Relaxed structures: Mg2BeCd3Te6

One point defect at a time was put into Mg2BeCd3Te6: Te-on-Be antisite; Te vacancy (site 6 of 6). The perfect cell has 48 atoms. Its lattice was held, and the atoms relaxed.

A neutral Te-on-Be antisite in Mg2BeCd3Te6 (P3m1), 48-atom cell, relaxed in HSE06:
{"group": "P3m1", "cell": {"a": 9.011, "c": 22.291}, "sites": [["Be", "3d", 0.5024, 0.0047, 0.3264], ["Cd", "1a", 0, 0, 0.8317], ["Cd", "1b", "1/3", "2/3", 0.6634], ["Cd", "1c", "2/3", "1/3", 0.9999], ["Cd", "3d", 0.0021, 0.5011, 0.8323], ["Cd", "3d", 0.1664, 0.3328, 0.0054], ["Cd", "3d", 0.3341, 0.167, 0.6588], ["Mg", "1b", "1/3", "2/3", 0.1778], ["Mg", "1c", "2/3", "1/3", 0.4874], ["Mg", "3d", 0.1684, 0.3367, 0.493], ["Mg", "3d", 0.3267, 0.1634, 0.1734], ["Te", "1a", 0, 0, 0.2102], ["Te", "1a", 0, 0, 0.3736], ["Te", "1a", 0, 0, 0.7047], ["Te", "1b", "1/3", "2/3", 0.0528], ["Te", "1b", "1/3", "2/3", 0.5382], ["Te", "1c", "2/3", "1/3", 0.3609], ["Te", "1c", "2/3", "1/3", 0.875], ["Te", "3d", 0.1665, 0.3329, 0.8785], ["Te", "3d", 0.192, 0.3841, 0.3676], ["Te", "3d", 0.3358, 0.1679, 0.5317], ["Te", "3d", 0.3384, 0.1692, 0.049], ["Te", "3d", 0.501, 0.002, 0.706], ["Te", "3d", 0.5016, 0.0031, 0.2193]]}

A neutral Te-on-Be antisite in Mg2BeCd3Te6 (P3m1), 48-atom cell, relaxed in PBEsol:
{"group": "P3m1", "cell": {"a": 8.936, "c": 22.134}, "sites": [["Be", "3d", 0.5021, 0.0041, 0.3247], ["Cd", "1a", 0, 0, 0.8301], ["Cd", "1b", "1/3", "2/3", 0.6636], ["Cd", "1c", "2/3", "1/3", 0.0036], ["Cd", "3d", 0.1665, 0.333, 0.0034], ["Cd", "3d", 0.3352, 0.1676, 0.6588], ["Cd", "3d", 0.5003, 0.0005, 0.8324], ["Mg", "1b", "1/3", "2/3", 0.1762], ["Mg", "1c", "2/3", "1/3", 0.486], ["Mg", "3d", 0.168, 0.3361, 0.4915], ["Mg", "3d", 0.3178, 0.1589, 0.1745], ["Te", "1a", 0, 0, 0.2247], ["Te", "1a", 0, 0, 0.3863], ["Te", "1a", 0, 0, 0.7038], ["Te", "1b", "1/3", "2/3", 0.0504], ["Te", "1b", "1/3", "2/3", 0.5386], ["Te", "1c", "2/3", "1/3", 0.359], ["Te", "1c", "2/3", "1/3", 0.8781], ["Te", "3d", 0.1662, 0.3324, 0.8774], ["Te", "3d", 0.1965, 0.393, 0.3652], ["Te", "3d", 0.3338, 0.1669, 0.0494], ["Te", "3d", 0.3366, 0.1683, 0.5322], ["Te", "3d", 0.5011, 0.0022, 0.7065], ["Te", "3d", 0.5022, 0.0044, 0.2171]]}

A neutral Te-on-Be antisite in Mg2BeCd3Te6 (P3m1), 48-atom cell, relaxed in r2SCAN:
{"group": "P3m1", "cell": {"a": 9.016, "c": 22.301}, "sites": [["Be", "3d", 0.5025, 0.0049, 0.326], ["Cd", "1a", 0, 0, 0.8315], ["Cd", "1b", "1/3", "2/3", 0.664], ["Cd", "1c", "2/3", "1/3", 0.9996], ["Cd", "3d", 0.0022, 0.5011, 0.8323], ["Cd", "3d", 0.1663, 0.3327, 0.0051], ["Cd", "3d", 0.3342, 0.1671, 0.6589], ["Mg", "1b", "1/3", "2/3", 0.1773], ["Mg", "1c", "2/3", "1/3", 0.4878], ["Mg", "3d", 0.1685, 0.3369, 0.4934], ["Mg", "3d", 0.3263, 0.1631, 0.1731], ["Te", "1a", 0, 0, 0.2105], ["Te", "1a", 0, 0, 0.3749], ["Te", "1a", 0, 0, 0.7047], ["Te", "1b", "1/3", "2/3", 0.0524], ["Te", "1b", "1/3", "2/3", 0.5388], ["Te", "1c", "2/3", "1/3", 0.3612], ["Te", "1c", "2/3", "1/3", 0.8749], ["Te", "3d", 0.1664, 0.3328, 0.8784], ["Te", "3d", 0.1927, 0.3854, 0.3679], ["Te", "3d", 0.3358, 0.1679, 0.5319], ["Te", "3d", 0.3384, 0.1692, 0.0487], ["Te", "3d", 0.5011, 0.0022, 0.7062], ["Te", "3d", 0.5016, 0.0032, 0.2187]]}

A neutral Te vacancy (site 6 of 6) in Mg2BeCd3Te6 (P3m1), 48-atom cell, relaxed in HSE06:
{"group": "P3m1", "cell": {"a": 9.011, "c": 22.291}, "sites": [["Be", "1c", "2/3", "1/3", 0.329], ["Be", "3d", 0.1671, 0.3341, 0.3296], ["Cd", "1a", 0, 0, 0.6584], ["Cd", "1b", "1/3", "2/3", 0.0102], ["Cd", "1c", "2/3", "1/3", 0.8428], ["Cd", "3d", 0.1673, 0.3346, 0.8324], ["Cd", "3d", 0.2646, 0.1323, 0.0105], ["Cd", "3d", 0.5025, 0.0049, 0.6598], ["Mg", "1a", 0, 0, 0.1918], ["Mg", "1b", "1/3", "2/3", 0.4888], ["Mg", "3d", 0.3334, 0.1667, 0.4872], ["Mg", "3d", 0.5023, 0.0046, 0.1719], ["Te", "1a", 0, 0, 0.5308], ["Te", "1b", "1/3", "2/3", 0.3614], ["Te", "1b", "1/3", "2/3", 0.8809], ["Te", "1c", "2/3", "1/3", 0.2203], ["Te", "1c", "2/3", "1/3", 0.7122], ["Te", "3d", 0.1668, 0.3335, 0.7055], ["Te", "3d", 0.17, 0.34, 0.2195], ["Te", "3d", 0.3253, 0.1627, 0.8832], ["Te", "3d", 0.3328, 0.1664, 0.3604], ["Te", "3d", 0.5007, 0.0013, 0.5319], ["Te", "3d", 0.5055, 0.0109, 0.0484]]}

A neutral Te vacancy (site 6 of 6) in Mg2BeCd3Te6 (P3m1), 48-atom cell, relaxed in PBEsol:
{"group": "P3m1", "cell": {"a": 8.936, "c": 22.134}, "sites": [["Be", "1c", "2/3", "1/3", 0.3291], ["Be", "3d", 0.1649, 0.3298, 0.3284], ["Cd", "1a", 0, 0, 0.6594], ["Cd", "1b", "1/3", "2/3", 0.0101], ["Cd", "1c", "2/3", "1/3", 0.8457], ["Cd", "3d", 0.1672, 0.3345, 0.833], ["Cd", "3d", 0.2659, 0.1329, 0.0123], ["Cd", "3d", 0.5029, 0.0059, 0.6612], ["Mg", "1a", 0, 0, 0.1722], ["Mg", "1b", "1/3", "2/3", 0.4874], ["Mg", "3d", 0.3337, 0.1668, 0.4875], ["Mg", "3d", 0.501, 0.0019, 0.1723], ["Te", "1a", 0, 0, 0.5325], ["Te", "1b", "1/3", "2/3", 0.3586], ["Te", "1b", "1/3", "2/3", 0.8814], ["Te", "1c", "2/3", "1/3", 0.2201], ["Te", "1c", "2/3", "1/3", 0.7151], ["Te", "3d", 0.1661, 0.3323, 0.2176], ["Te", "3d", 0.1667, 0.3334, 0.7067], ["Te", "3d", 0.3234, 0.1617, 0.885], ["Te", "3d", 0.3323, 0.1662, 0.3599], ["Te", "3d", 0.5003, 0.0006, 0.5337], ["Te", "3d", 0.5057, 0.0113, 0.0476]]}

A neutral Te vacancy (site 6 of 6) in Mg2BeCd3Te6 (P3m1), 48-atom cell, relaxed in r2SCAN:
{"group": "P3m1", "cell": {"a": 9.016, "c": 22.301}, "sites": [["Be", "1c", "2/3", "1/3", 0.3286], ["Be", "3d", 0.1671, 0.3341, 0.3293], ["Cd", "1a", 0, 0, 0.6586], ["Cd", "1b", "1/3", "2/3", 0.0105], ["Cd", "1c", "2/3", "1/3", 0.8442], ["Cd", "3d", 0.1675, 0.335, 0.8323], ["Cd", "3d", 0.2579, 0.129, 0.0106], ["Cd", "3d", 0.5029, 0.0058, 0.6602], ["Mg", "1a", 0, 0, 0.1918], ["Mg", "1b", "1/3", "2/3", 0.4895], ["Mg", "3d", 0.3335, 0.1667, 0.4877], ["Mg", "3d", 0.5024, 0.0048, 0.1708], ["Te", "1a", 0, 0, 0.531], ["Te", "1b", "1/3", "2/3", 0.3619], ["Te", "1b", "1/3", "2/3", 0.881], ["Te", "1c", "2/3", "1/3", 0.2196], ["Te", "1c", "2/3", "1/3", 0.7135], ["Te", "3d", 0.1668, 0.3335, 0.7056], ["Te", "3d", 0.1702, 0.3403, 0.2186], ["Te", "3d", 0.3244, 0.1622, 0.8835], ["Te", "3d", 0.3328, 0.1664, 0.3608], ["Te", "3d", 0.5008, 0.0016, 0.5324], ["Te", "3d", 0.5061, 0.0121, 0.0473]]}
